Relaxed structures: Li2HOCl

One point defect at a time was put into Li2HOCl: H vacancy; Li vacancy; Cl vacancy. The perfect cell has 40 atoms. Its lattice was held, and the atoms relaxed.

Li2HOCl (P4mm), relaxed in rVV10:
{"group": "P4mm", "cell": {"a": 3.879, "c": 3.896}, "sites": [["Cl", "1b", 0.5, 0.5, 0.6203], ["H", "1a", 0, 0, 0.3645], ["Li", "2c", 0, 0.5, 0.0102], ["O", "1a", 0, 0, 0.1142]]}

A neutral H vacancy in Li2HOCl (P4mm), 40-atom cell, spin-polarized, relaxed in r2SCAN+D3(BJ) (doubtful):
{"group": "I4mm", "cell": {"a": 10.956, "c": 7.382}, "sites": [["Cl", "8d", 0, 0.2476, 0.7042], ["Cl", "8d", 0, 0.2495, 0.1961], ["H", "2a", 0, 0, 0.3124], ["H", "4b", 0, 0.5, 0.3171], ["H", "8c", 0.2444, 0.2444, 0.3147], ["Li", "8c", 0.1234, 0.1234, 0.4944], ["Li", "8c", 0.1267, 0.1267, 0.9744], ["Li", "16e", 0.125, 0.3746, 0.4928], ["O", "2a", 0, 0, 0.443], ["O", "2a", 0, 0, 0.9611], ["O", "4b", 0, 0.5, 0.4479], ["O", "8c", 0.2477, 0.2477, 0.4453]]}

A neutral H vacancy in Li2HOCl (P4mm), 40-atom cell, spin-polarized, relaxed in rVV10:
{"group": "I4mm", "cell": {"a": 10.971, "c": 7.793}, "sites": [["Cl", "8d", 0, 0.2475, 0.8158], ["Cl", "8d", 0, 0.2491, 0.3026], ["H", "2a", 0, 0, 0.6791], ["H", "4b", 0, 0.5, 0.1797], ["H", "8c", 0.2406, 0.2406, 0.6824], ["Li", "8c", 0.1233, 0.1233, 0.4956], ["Li", "8c", 0.1265, 0.1265, 0.0273], ["Li", "16e", 0.1252, 0.3745, 0.0024], ["O", "2a", 0, 0, 0.0493], ["O", "2a", 0, 0, 0.5539], ["O", "4b", 0, 0.5, 0.0545], ["O", "8c", 0.2465, 0.2465, 0.5577]]}

A neutral Li vacancy in Li2HOCl (P4mm), 40-atom cell, spin-polarized, relaxed in r2SCAN+D3(BJ) (doubtful):
{"group": "Fmm2", "cell": {"a": 15.493, "b": 15.493, "c": 7.382}, "sites": [["Cl", "8c", 0, 0.1228, 0.5733], ["Cl", "8c", 0, 0.1303, 0.0811], ["Cl", "16e", 0.2477, 0.1234, 0.5719], ["H", "8d", 0.0915, 0, 0.7248], ["H", "8d", 0.1177, 0, 0.1751], ["H", "16e", 0.1259, 0.2467, 0.6911], ["Li", "4a", 0, 0, 0.3589], ["Li", "8b", 0.25, 0.25, 0.3675], ["Li", "8c", 0, 0.2483, 0.3632], ["Li", "8d", 0.247, 0, 0.3325], ["Li", "16e", 0.1214, 0.1238, 0.8757], ["Li", "16e", 0.124, 0.1242, 0.3613], ["O", "8d", 0.123, 0, 0.3056], ["O", "8d", 0.1286, 0, 0.8302], ["O", "16e", 0.1254, 0.2492, 0.8217]]}

A neutral Li vacancy in Li2HOCl (P4mm), 40-atom cell, spin-polarized, relaxed in rVV10:
{"group": "Fmm2", "cell": {"a": 15.515, "b": 15.515, "c": 7.793}, "sites": [["Cl", "8c", 0, 0.123, 0.4342], ["Cl", "8c", 0, 0.1308, 0.9216], ["Cl", "16e", 0.2477, 0.1238, 0.4344], ["H", "8d", 0.0909, 0, 0.2765], ["H", "8d", 0.1102, 0, 0.8205], ["H", "16e", 0.1261, 0.2446, 0.3023], ["Li", "4a", 0, 0, 0.6265], ["Li", "8b", 0.25, 0.25, 0.1259], ["Li", "8c", 0, 0.2492, 0.6293], ["Li", "8d", 0.248, 0, 0.7099], ["Li", "16e", 0.1219, 0.1214, 0.1134], ["Li", "16e", 0.1247, 0.1239, 0.632], ["O", "8d", 0.1221, 0, 0.6973], ["O", "8d", 0.1291, 0, 0.1766], ["O", "16e", 0.1253, 0.2482, 0.1773]]}

A neutral Cl vacancy in Li2HOCl (P4mm), 40-atom cell, spin-polarized, relaxed in r2SCAN+D3(BJ) (doubtful):
{"group": "I4mm", "cell": {"a": 10.956, "c": 7.382}, "sites": [["Cl", "2a", 0, 0, 0.4467], ["Cl", "4b", 0, 0.5, 0.4462], ["Cl", "8c", 0.2479, 0.2479, 0.4492], ["H", "8d", 0, 0.2416, 0.5706], ["H", "8d", 0, 0.2461, 0.0593], ["Li", "8c", 0.1242, 0.1242, 0.7545], ["Li", "8c", 0.1248, 0.1248, 0.2419], ["Li", "16e", 0.1252, 0.3742, 0.2346], ["O", "8d", 0, 0.2478, 0.1901], ["O", "8d", 0, 0.248, 0.701]]}

A neutral Cl vacancy in Li2HOCl (P4mm), 40-atom cell, spin-polarized, relaxed in rVV10:
{"group": "I4mm", "cell": {"a": 10.971, "c": 7.793}, "sites": [["Cl", "2a", 0, 0, 0.8119], ["Cl", "4b", 0, 0.5, 0.3133], ["Cl", "8c", 0.2485, 0.2485, 0.81], ["H", "8d", 0, 0.242, 0.6779], ["H", "8d", 0, 0.2469, 0.1868], ["Li", "8c", 0.1244, 0.1244, 0.4949], ["Li", "8c", 0.1247, 0.1247, 0.0046], ["Li", "16e", 0.1252, 0.3744, 0.0094], ["O", "8d", 0, 0.2479, 0.5528], ["O", "8d", 0, 0.2482, 0.0615]]}
